Monoclinic In2AlGaP2Sb2 from first principles

This crystal was modelled from InAlPSb (Cm; itself made from InP by substitution) by replacing 50% of the Al by Ga in an ordered pattern.

How was it computed?
r2SCAN: meta-GGA DFT (our DFT code), gave the structure
HSE06: hybrid DFT (VASP), at the r2SCAN geometry
PBEsol: plane-wave DFT (our DFT code), relaxed for itself

Computing times, on virtual CPUs of a shared Intel Xeon server
Method | k-points | One run
r2SCAN (our DFT code) | 7×7×4 | 4.3 min on 1 CPU
PBEsol (our DFT code) | 7×7×4 | 2.6 min on 1 CPU
revTPSS (VASP) | 7×7×4 | not given
MGGAC (VASP) | 7×7×4 | not given
HSE06 (VASP) | 4×4×2 | not given
DD-r2SCANH (our DFT code) | 4×4×2 | 2.1 min on 2 CPUs
One run is the wall time to compute the 8-atom cell from scratch, at fixed geometry with those k-points, plus any analysis of its bands, orbitals and charges, which differs between methods. One run of DD-r2SCANH (our DFT code) leaves out the run for its permittivity.

Spin-orbit coupling is left out of the properties listed below, though the crystal holds Sb. The formation energy's elemental references include orthorhombic P.

What does the calculation predict?
Property | r2SCAN | HSE06 | PBEsol
Band gap (eV) | 0.69 | 0.99 | 0.27
Formation energy (eV/atom) | −0.323 | n/a | −0.178
Volume per atom (Å³) | 27.17 | n/a | 26.83
Bulk modulus (GPa) | n/a | n/a | 59

In r2SCAN the gap is direct; the valence edge is mainly Sb p. MGGAC in the program VASP disagrees on the band gap, giving 1.32 eV.

What is known of its stability?
At 0 K, r2SCAN finds no imaginary vibration at the zone centre. Its r2SCAN energy of mixing from InAlPSb and InGaPSb in the Cm structure is −7 meV/atom.

Where are the atoms?
data_In2AlGaP2Sb2
_symmetry_space_group_name_H-M 'Cm'
_symmetry_Int_Tables_number 8
_cell_length_a 14.162
_cell_length_b 4.238
_cell_length_c 7.355
_cell_angle_alpha 90
_cell_angle_beta 100
_cell_angle_gamma 90
loop_
_atom_site_label
_atom_site_fract_x
_atom_site_fract_y
_atom_site_fract_z
Ga1 0.9909 0 0.0169
Al1 0.2402 0 0.7285
P1 0.6942 0 0.5713
P2 0.9447 0 0.3099
In1 0.7604 0 0.2665
In2 0.5097 0 0.4891
Sb1 0.4302 0 0.8174
Sb2 0.1797 0 0.0505